Monoclinic SnGe2Si11C2 from first principles

This crystal was built from Ge3Si11C2 (Cm; itself made from Si by substitution) by replacing 33.3% of the Ge by Sn in an ordered pattern.

Method
Structure relaxed by PBEsol in the program GPAW. Relaxed separately: the machine-learned potential MACE-MPA-0.

Computing times, on virtual CPUs of a shared server
Method | k-points | One run
PBEsol (GPAW) | 8×5×8 | 6.3 min on 8 CPUs
MACE-MPA-0 | n/a | under 1 s on 1 CPU
One run is the wall time to compute the 16-atom cell from scratch, at fixed geometry with those k-points, plus any analysis of its bands, orbitals and charges, which differs between methods.

The density of states is a broadened average over interpolated bands, and can be 20% or more from the value at the Fermi level itself. The formation energy's elemental references include diamond-cubic C.

Structure
data_SnGe2Si11C2
_symmetry_space_group_name_H-M 'Cm'
_symmetry_Int_Tables_number 8
_cell_length_a 25.481
_cell_length_b 3.647
_cell_length_c 6.475
_cell_angle_alpha 90
_cell_angle_beta 104.45
_cell_angle_gamma 90
loop_
_atom_site_label
_atom_site_fract_x
_atom_site_fract_y
_atom_site_fract_z
C1 0.894 0 0.5643
C2 0.6368 0 0.3132
Si1 0.9739 0 0.6463
Si2 0.3661 0 0.6609
Si3 0.2658 0 0.5653
Si4 0.4831 0 0.1448
Si5 0.8703 0 0.2537
Si6 0.3897 0 0.0573
Si7 0.236 0 0.867
Si8 0.1432 0 0.8002
Si9 0.5136 0 0.8444
Si10 0.7151 0 0.3997
Si11 0.114 0 0.421
Sn1 0.7691 0 0.127
Ge1 0.6118 0 0.976
Ge2 0.0174 0 0.359

Stability
At 0 K, MACE-MPA-0 finds no imaginary vibration in a supercell of 64 atoms. In PBEsol it is unstable against its elements.

Properties
Method | Formation energy (eV/atom) | Volume per atom (Å³) | Bulk modulus (GPa) | Density of states within 0.4 eV of E_F (states/eV per atom)
PBEsol | 0.277 | 18.21 | n/a | 0.17
MACE-MPA-0 | 0.245 | 18.59 | 68 | n/a

It has no band gap in PBEsol.